Crystal record: WSe3 (P4/ncc)

This crystal was modelled from WO3 (P4/ncc) by replacing O by Se.

How was it computed?
VASP relaxed the cell in PBE, with PBE PAW potentials (Se, W_sv), a 520 eV cutoff, Gaussian smearing of 0.02 eV. That geometry also served for the hybrid HSE06@PBE (GPAW) and r2SCAN (VASP).

Computing times, on virtual CPUs of a shared server
Method | k-points | One run
PBE (VASP) | 4×4×3 | not given
r2SCAN (VASP) | 4×4×3 | not given
HSE06@PBE (GPAW) | 2×2×2 | 3.4 min on 8 CPUs
One run is the wall time to compute the 16-atom cell from scratch, at fixed geometry with those k-points, plus any analysis of its bands, orbitals and charges, which differs between methods.

The cell's proportions changed by 45% as it relaxed. A machine-learned potential finds that this structure, once disturbed, distorts and gains at least 12 meV per atom. Spin-orbit coupling is left out of the properties listed below, though the crystal holds W.

What does the calculation predict?
Property | PBE | HSE06@PBE | r2SCAN
Band gap (eV) | 0.60 | 0.87 | 0.65
Formation energy (eV/atom) | −0.103 | n/a | n/a
Volume per atom (Å³) | 32.80 | n/a | n/a
Harmonic-mean electron mass (m_e) | 0.718 | n/a | 0.692

In PBE the gap is direct; the valence edge is mainly W d; the conduction edge is mainly W d and Se p. Local-orbital PBE in the program SIESTA disagrees on the volume per atom, giving 29.62 Å³. The machine-learned potential PET-MAD-S 1.6 has no result, as it relaxes the crystal to another structure.

What is known of its stability?
At 0 K, PBE finds a vibration that is very soft or unstable.

Where are the atoms?
The crystal is tetragonal (P4/ncc). Its primitive cell in extended XYZ format, in Å:
16
Lattice="6.2405 0 0 0 6.2405 0 0 0 13.477" pbc="T T T"
Se 2.196 2.196 10.108
Se 5.316 5.316 3.369
Se 2.196 4.045 3.369
Se 0.925 0.925 3.369
Se 5.316 0.925 10.108
Se 4.045 4.045 10.108
Se 0.925 5.316 10.108
Se 4.045 2.196 3.369
Se 0 3.12 0.441
Se 3.12 0 6.298
Se 0 3.12 7.179
Se 3.12 0 13.036
W 0 3.12 2.698
W 0 3.12 9.436
W 3.12 0 4.041
W 3.12 0 10.779